Crystal record: V5Ga3 (I-4m2)

The starting structure is a calculated one from the Alexandria database (agm003290562).

How was it computed?
r2SCAN: meta-GGA DFT (our DFT code), gave the structure
HSE06: hybrid DFT (our DFT code), at the r2SCAN geometry
PBEsol: plane-wave DFT (our DFT code), relaxed for itself

Computing times, on virtual CPUs of a shared AMD EPYC server
Method | k-points | One run
r2SCAN (our DFT code) | 10×10×10 | 1.7 min on 1 CPU
r2SCAN (VASP) | 10×10×10 | not given
PBEsol (our DFT code) | 10×10×10 | 77 s on 1 CPU
r2SCAN+SOC (our DFT code) | 10×10×10 | 93 s on 2 CPUs
HSE06 (our DFT code) | 10×10×10 | 56 s on 16 CPUs
One run is the wall time to compute the 8-atom cell from scratch, at fixed geometry with those k-points, plus any analysis of its bands, orbitals and charges, which differs between methods.

HSE06 tends to make a metal's bands too wide and its moments too large, so a GGA is often nearer to measurement. The density of states is a broadened average over interpolated bands, and can be 20% or more from the value at the Fermi level itself.

Where are the atoms?
data_V5Ga3
_symmetry_space_group_name_H-M 'I-4m2'
_symmetry_Int_Tables_number 119
_cell_length_a 3.669
_cell_length_b 3.669
_cell_length_c 16.202
_cell_angle_alpha 90
_cell_angle_beta 90
_cell_angle_gamma 90
loop_
_atom_site_label
_atom_site_fract_x
_atom_site_fract_y
_atom_site_fract_z
V1 0 0 0
V2 0 0 0.2483
V3 0 0.5 0.1245
Ga1 0 0 0.5
Ga2 0.5 0 0.1293

What does the calculation predict?
Property | Method and value
Formation energy (eV/atom) | r2SCAN gives −0.231, PBEsol gives −0.203
Volume per atom (Å³) | r2SCAN gives 13.63, PBEsol gives 13.39
Bulk modulus (GPa) | PBEsol gives 173
Density of states at E_F (states/eV per atom) | r2SCAN gives 0.57, HSE06 gives 0.41, PBEsol gives 0.65
Shear modulus (GPa) | PBEsol gives 57
Highest phonon at Γ (cm⁻¹) | PBEsol gives 333

It has no band gap in r2SCAN, and the states at the Fermi level are mainly V d. It has none in HSE06 either. The machine-learned potential PET-OMAD-S disagrees on the shear modulus, giving 34 GPa.

What is known of its stability?
At 0 K, PBEsol finds no imaginary vibration at the zone centre, though the machine-learned potential PET-OMAD-S finds it unstable, with imaginary vibration in a supercell of 32 atoms (down to 113i cm⁻¹).